Relaxed structures: U2NiZnSn2

In U2NiZnSn2, every Zn atom was replaced by Ag, Cd or Hg. Each began in the structure of U2NiZnSn2, and the atoms and the lattice relaxed within its symmetry.

U2NiZnSn2 (P-6m2), spin-polarized, relaxed in SOGGA11 (VASP) (doubtful):
{"group": "P-6m2", "cell": {"a": 4.901, "c": 5.804}, "sites": [["Ni", "1b", 0, 0, 0.5], ["Sn", "1a", 0, 0, 0], ["Sn", "1d", "1/3", "2/3", 0.5], ["U", "2i", "2/3", "1/3", 0.2951], ["Zn", "1c", "1/3", "2/3", 0]]}

U2NiAgSn2 (P-6m2), spin-polarized, relaxed in SOGGA11 (VASP) (doubtful):
{"group": "P-6m2", "cell": {"a": 4.914, "c": 5.955}, "sites": [["Ag", "1c", "1/3", "2/3", 0], ["Ni", "1b", 0, 0, 0.5], ["Sn", "1a", 0, 0, 0], ["Sn", "1d", "1/3", "2/3", 0.5], ["U", "2i", "2/3", "1/3", 0.3028]]}

U2NiAgSn2 (P-6m2), spin-polarized, relaxed in r2SCAN (VASP):
{"group": "P-6m2", "cell": {"a": 4.935, "c": 5.918}, "sites": [["Ag", "1c", "1/3", "2/3", 0], ["Ni", "1b", 0, 0, 0.5], ["Sn", "1a", 0, 0, 0], ["Sn", "1d", "1/3", "2/3", 0.5], ["U", "2i", "2/3", "1/3", 0.264]]}

U2NiCdSn2 (P-6m2), spin-polarized, relaxed in SOGGA11 (VASP) (doubtful):
{"group": "P-6m2", "cell": {"a": 4.971, "c": 6.05}, "sites": [["Cd", "1c", "1/3", "2/3", 0], ["Ni", "1b", 0, 0, 0.5], ["Sn", "1a", 0, 0, 0], ["Sn", "1d", "1/3", "2/3", 0.5], ["U", "2i", "2/3", "1/3", 0.3064]]}

U2NiCdSn2 (P-6m2), spin-polarized, relaxed in r2SCAN (VASP) (doubtful):
{"group": "P-6m2", "cell": {"a": 4.988, "c": 6.006}, "sites": [["Cd", "1c", "1/3", "2/3", 0], ["Ni", "1b", 0, 0, 0.5], ["Sn", "1a", 0, 0, 0], ["Sn", "1d", "1/3", "2/3", 0.5], ["U", "2i", "2/3", "1/3", 0.2714]]}

U2NiHgSn2 (P-6m2), spin-polarized, relaxed in SOGGA11 (VASP) (doubtful):
{"group": "P-6m2", "cell": {"a": 4.976, "c": 5.973}, "sites": [["Hg", "1c", "1/3", "2/3", 0], ["Ni", "1b", 0, 0, 0.5], ["Sn", "1a", 0, 0, 0], ["Sn", "1d", "1/3", "2/3", 0.5], ["U", "2i", "2/3", "1/3", 0.3036]]}

U2NiHgSn2 (P-6m2), spin-polarized, relaxed in r2SCAN (VASP) (doubtful):
{"group": "P-6m2", "cell": {"a": 5.02, "c": 5.946}, "sites": [["Hg", "1c", "1/3", "2/3", 0], ["Ni", "1b", 0, 0, 0.5], ["Sn", "1a", 0, 0, 0], ["Sn", "1d", "1/3", "2/3", 0.5], ["U", "2i", "2/3", "1/3", 0.2676]]}
